Crystal record: Li2BeSnTe4 (I-4)

This crystal was derived from Li2BeSiSe4 (I-4) by replacing Si by Sn, then replacing Se by Te.

Method
The geometry is from r2SCAN (our DFT code, 500 eV cutoff) under symmetry constraints. Single-point runs followed with the hybrid HSE06 (VASP) and r2SCAN+SOC (VASP). Values from PBEsol (our DFT code) follow a separate relaxation.

Computing times, on virtual CPUs of a shared AMD EPYC server
Method | k-points | One run
r2SCAN (our DFT code) | 6×6×6 | 77 s on 1 CPU
PBEsol (our DFT code) | 6×6×6 | 49 s on 1 CPU
r2SCAN+SOC (VASP) | 6×6×6 | not given
rMGGAC (VASP) | 6×6×6 | not given
HSE06 (VASP) | 3×3×3 | not given
HSE12s (VASP) | 3×3×3 | not given
One run is the wall time to compute the 8-atom cell from scratch, at fixed geometry with those k-points, plus any analysis of its bands, orbitals and charges, which differs between methods.

Structure
The crystal is tetragonal (I-4). Its primitive cell in POSCAR format:
Li2BeSnTe4
1.0
-3.1814 3.1814 5.8815
3.1814 -3.1814 5.8815
3.1814 3.1814 -5.8815
Li Be Sn Te
2 1 1 4
Direct
0 0 0
0.25 0.75 0.5
0.5 0.5 0
0.75 0.25 0.5
0.3827 0.842 0.9989
0.158 0.157 0.5408
0.843 0.3838 0.0011
0.6162 0.6173 0.4592

Li has 4 Te at 2.77 Å; Be has 4 Te at 2.46 Å; Sn has 4 Te at 2.78 Å.

Stability
At 0 K, r2SCAN finds no imaginary vibration at the zone centre.

Properties
Property | Method and value
Band gap (eV) | r2SCAN gives 1.32, HSE06 gives 1.75, PBEsol gives 0.97, r2SCAN+SOC gives 1.11
Formation energy (eV/atom) | r2SCAN gives −0.647, PBEsol gives −0.503
Volume per atom (Å³) | r2SCAN gives 29.76, PBEsol gives 28.85
Mean static permittivity | r2SCAN gives 9.1, PBEsol gives 10.4
Bulk modulus (GPa) | PBEsol gives 30
Harmonic-mean electron mass (m_e) | r2SCAN gives 0.489, PBEsol gives 0.432
Harmonic-mean hole mass (m_e) | r2SCAN gives 0.43, PBEsol gives 0.42
Long-wavelength refractive index | r2SCAN gives 2.63, PBEsol gives 2.85
Shear modulus (GPa) | PBEsol gives 13

In r2SCAN the gap is indirect; the valence edge is mainly Te p; the conduction edge is mainly Te p and Sn s.